Relaxed structures: FeRhPdZn

In FeRhPdZn, one Fe atom in 8 was replaced by Al or Mn. All runs used one cell of 32 atoms, in which the atoms and the lattice relaxed.

FeRhPdZn (F-43m), spin-polarized, relaxed in PBEsol:
{"group": "F-43m", "cell": {"a": 5.971}, "sites": [["Fe", "4a", 0, 0, 0], ["Pd", "4c", 0.25, 0.25, 0.25], ["Rh", "4d", 0.25, 0.25, 0.75], ["Zn", "4b", 0, 0, 0.5]]}

Al substituting for Fe in FeRhPdZn (F-43m), 1 in 8, spin-polarized, relaxed in PBEsol:
{"group": "F-43m", "cell": {"a": 11.944}, "sites": [["Al", "4a", 0, 0, 0], ["Fe", "4b", 0, 0, 0.5], ["Fe", "24g", 0.0001, 0.25, 0.75], ["Pd", "16e", 0.1239, 0.1239, 0.8761], ["Pd", "16e", 0.1249, 0.1249, 0.3751], ["Rh", "16e", 0.1247, 0.1247, 0.1247], ["Rh", "16e", 0.1251, 0.1251, 0.6251], ["Zn", "4c", 0.25, 0.25, 0.25], ["Zn", "4d", 0.25, 0.25, 0.75], ["Zn", "24f", 0, 0, 0.2518]]}

Al substituting for Fe in FeRhPdZn (F-43m), 1 in 8, spin-polarized, relaxed in r2SCAN:
{"group": "F-43m", "cell": {"a": 12.02}, "sites": [["Al", "4a", 0, 0, 0], ["Fe", "4b", 0, 0, 0.5], ["Fe", "24g", 0.0002, 0.25, 0.75], ["Pd", "16e", 0.1239, 0.1239, 0.8761], ["Pd", "16e", 0.125, 0.125, 0.375], ["Rh", "16e", 0.1246, 0.1246, 0.1246], ["Rh", "16e", 0.125, 0.125, 0.625], ["Zn", "4c", 0.25, 0.25, 0.25], ["Zn", "4d", 0.25, 0.25, 0.75], ["Zn", "24f", 0, 0, 0.2515]]}

Mn substituting for Fe in FeRhPdZn (F-43m), 1 in 8, spin-polarized, relaxed in PBEsol:
{"group": "F-43m", "cell": {"a": 11.953}, "sites": [["Fe", "4b", 0, 0, 0.5], ["Fe", "24g", 0.0001, 0.25, 0.75], ["Mn", "4a", 0, 0, 0], ["Pd", "16e", 0.1244, 0.1244, 0.3756], ["Pd", "16e", 0.1257, 0.1257, 0.8743], ["Rh", "16e", 0.1247, 0.1247, 0.6247], ["Rh", "16e", 0.1268, 0.1268, 0.1268], ["Zn", "4c", 0.25, 0.25, 0.25], ["Zn", "4d", 0.25, 0.25, 0.75], ["Zn", "24f", 0, 0, 0.249]]}

Mn substituting for Fe in FeRhPdZn (F-43m), 1 in 8, spin-polarized, relaxed in r2SCAN:
{"group": "F-43m", "cell": {"a": 12.035}, "sites": [["Fe", "4b", 0, 0, 0.5], ["Fe", "24g", 0.0002, 0.25, 0.75], ["Mn", "4a", 0, 0, 0], ["Pd", "16e", 0.1243, 0.1243, 0.3757], ["Pd", "16e", 0.1261, 0.1261, 0.8739], ["Rh", "16e", 0.1246, 0.1246, 0.6246], ["Rh", "16e", 0.1272, 0.1272, 0.1272], ["Zn", "4c", 0.25, 0.25, 0.25], ["Zn", "4d", 0.25, 0.25, 0.75], ["Zn", "24f", 0, 0, 0.2488]]}
